Relaxed structures: Ni3Fe

In Ni3Fe, one Ni atom in 24 was replaced by Co or Zn. All runs used one cell of 32 atoms, in which the atoms and the lattice relaxed.

Co substituting for Ni in Ni3Fe (Pm-3m), 1 in 24, spin-polarized, relaxed in PBE (VASP):
{"group": "P4/mmm", "cell": {"a": 7.07, "c": 7.103}, "sites": [["Co", "1a", 0, 0, 0], ["Fe", "4j", 0.2485, 0.2485, 0], ["Fe", "4k", 0.2499, 0.2499, 0.5], ["Ni", "1b", 0, 0, 0.5], ["Ni", "1c", 0.5, 0.5, 0], ["Ni", "1d", 0.5, 0.5, 0.5], ["Ni", "2e", 0, 0.5, 0.5], ["Ni", "2f", 0, 0.5, 0], ["Ni", "8s", 0, 0.2502, 0.2502], ["Ni", "8t", 0.2498, 0.5, 0.25]]}

Zn substituting for Ni in Ni3Fe (Pm-3m), 1 in 24, spin-polarized, relaxed in PBE (VASP):
{"group": "P4/mmm", "cell": {"a": 7.119, "c": 7.066}, "sites": [["Fe", "4j", 0.255, 0.255, 0], ["Fe", "4k", 0.2498, 0.2498, 0.5], ["Ni", "1b", 0, 0, 0.5], ["Ni", "1c", 0.5, 0.5, 0], ["Ni", "1d", 0.5, 0.5, 0.5], ["Ni", "2e", 0, 0.5, 0.5], ["Ni", "2f", 0, 0.5, 0], ["Ni", "8s", 0, 0.2525, 0.2507], ["Ni", "8t", 0.25, 0.5, 0.2509], ["Zn", "1a", 0, 0, 0]]}
